Trigonal In6NP5 from first principles

The starting structure is that of InP (F-43m), with 1/6 of the P replaced by N in one ordered arrangement.

How was it computed?
We optimised the atoms and lattice with plane-wave r2SCAN in our DFT code, keeping the symmetry. For comparison we relaxed it with PBEsol (our DFT code) and the machine-learned potential PET-MAD-S 1.6.

Computing times, on virtual CPUs of a shared AMD EPYC server
Method | k-points | One run
r2SCAN (our DFT code) | 8×8×2 | 85 s on 1 CPU
r2SCAN (VASP) | 8×8×2 | not given
PBEsol (our DFT code) | 8×8×2 | 51 s on 1 CPU
r2SCAN (our DFT code, second run) | 8×8×2 | 45 s on 1 CPU
r2SCAN-L (VASP) | 8×8×2 | not given
sX-LDA (VASP) | 4×4×1 | not given
HSE06 (our DFT code) | 4×4×1 | 78 s on 1 CPU
PET-MAD-S 1.6 | n/a | under 1 s on 1 CPU
One run is the wall time to compute the 12-atom cell from scratch, at fixed geometry with those k-points, plus any analysis of its bands, orbitals and charges, which differs between methods. Semilocal runs correct the energies, forces and stresses of HSE06 (our DFT code) for a coarse k-mesh, and a single run's time leaves them out.

The formation energy's elemental references include orthorhombic P. The hardness isn't simulated, but is estimated as 0.151 times the shear modulus, by Teter's empirical rule. In tests on known covalent crystals, that was typically within 20% of the measured hardness, and at times 50% off. It leaves out the hardening of real samples by alloying, dopants and other defects.

What does the calculation predict?
Property | r2SCAN | PBEsol | PET-MAD-S 1.6
Formation energy (eV/atom) | −0.231 | −0.083 | −0.242
Volume per atom (Å³) | 23.99 | 23.66 | 23.88
Bulk modulus (GPa) | n/a | 71 | 71
Vickers hardness estimate (GPa) | n/a | 4.7 | 4.9

It has no band gap in r2SCAN. The hybrid HSE06 in the program VASP has no result, as it failed a test of convergence.

What is known of its stability?
At 0 K, PBEsol finds no imaginary vibration at the zone centre.

Where are the atoms?
The crystal is trigonal, P3m1 (No. 156), with a = 4.077 Å, c = 19.999 Å. Its sites are N 1c (2/3, 1/3, 0.4583); P 1a (0, 0, 0.1308), 1b (1/3, 2/3, 0.3037), 1a (0, 0, 0.6123), 1b (1/3, 2/3, 0.7849), 1c (2/3, 1/3, 0.9578); In 1a (0, 0, 0.0035), 1b (1/3, 2/3, 0.1766), 1c (2/3, 1/3, 0.3498), 1a (0, 0, 0.4845), 1b (1/3, 2/3, 0.6574), 1c (2/3, 1/3, 0.8304).